Relaxed structures: Sr3GaNbO7

Biaxial strain was applied to Sr3GaNbO7 in the (001) plane. Positive strain is tensile. Indices refer to the conventional cell of the ordered crystal (I4mm). The atoms and the rest of the lattice relaxed, so that the only stress is the imposed one.

Sr3GaNbO7 (I4mm), -2% biaxial strain in the (001) plane, relaxed in PBEsol (VASP):
{"group": "I4mm", "cell": {"a": 3.845, "c": 21.496}, "sites": [["Ga", "2a", 0, 0, 0.109], ["Nb", "2a", 0, 0, 0.9026], ["O", "2a", 0, 0, 0.1985], ["O", "2a", 0, 0, 0.8044], ["O", "2a", 0, 0, 0.9905], ["O", "4b", 0, 0.5, 0.0961], ["O", "4b", 0, 0.5, 0.3955], ["Sr", "2a", 0, 0, 0.308], ["Sr", "2a", 0, 0, 0.5196], ["Sr", "2a", 0, 0, 0.6842]]}

Sr3GaNbO7 (I4mm), -1% biaxial strain in the (001) plane, relaxed in PBEsol (VASP):
{"group": "I4mm", "cell": {"a": 3.885, "c": 21.182}, "sites": [["Ga", "2a", 0, 0, 0.107], ["Nb", "2a", 0, 0, 0.9029], ["O", "2a", 0, 0, 0.1981], ["O", "2a", 0, 0, 0.805], ["O", "2a", 0, 0, 0.9922], ["O", "4b", 0, 0.5, 0.0955], ["O", "4b", 0, 0.5, 0.3972], ["Sr", "2a", 0, 0, 0.3084], ["Sr", "2a", 0, 0, 0.5184], ["Sr", "2a", 0, 0, 0.6828]]}

Sr3GaNbO7 (I4mm), +1% biaxial strain in the (001) plane, relaxed in PBEsol (VASP):
{"group": "I4mm", "cell": {"a": 3.963, "c": 20.687}, "sites": [["Ga", "2a", 0, 0, 0.1042], ["Nb", "2a", 0, 0, 0.9033], ["O", "2a", 0, 0, 0.1977], ["O", "2a", 0, 0, 0.8055], ["O", "2a", 0, 0, 0.9947], ["O", "4b", 0, 0.5, 0.0946], ["O", "4b", 0, 0.5, 0.3993], ["Sr", "2a", 0, 0, 0.3094], ["Sr", "2a", 0, 0, 0.5168], ["Sr", "2a", 0, 0, 0.6808]]}

Sr3GaNbO7 (I4mm), +2% biaxial strain in the (001) plane, relaxed in PBEsol (VASP):
{"group": "I4mm", "cell": {"a": 4.002, "c": 20.492}, "sites": [["Ga", "2a", 0, 0, 0.1034], ["Nb", "2a", 0, 0, 0.9034], ["O", "2a", 0, 0, 0.1976], ["O", "2a", 0, 0, 0.8055], ["O", "2a", 0, 0, 0.9955], ["O", "4b", 0, 0.5, 0.0943], ["O", "4b", 0, 0.5, 0.3998], ["Sr", "2a", 0, 0, 0.3099], ["Sr", "2a", 0, 0, 0.5164], ["Sr", "2a", 0, 0, 0.6801]]}

Sr3GaNbO7 (I4mm), +2% biaxial strain in the (001) plane, other dimensions held, relaxed in PBEsol (VASP):
{"group": "I4mm", "cell": {"a": 4.002, "c": 20.917}, "sites": [["Ga", "2a", 0, 0, 0.1052], ["Nb", "2a", 0, 0, 0.9028], ["O", "2a", 0, 0, 0.1976], ["O", "2a", 0, 0, 0.8057], ["O", "2a", 0, 0, 0.9933], ["O", "4b", 0, 0.5, 0.095], ["O", "4b", 0, 0.5, 0.3985], ["Sr", "2a", 0, 0, 0.3097], ["Sr", "2a", 0, 0, 0.5177], ["Sr", "2a", 0, 0, 0.681]]}
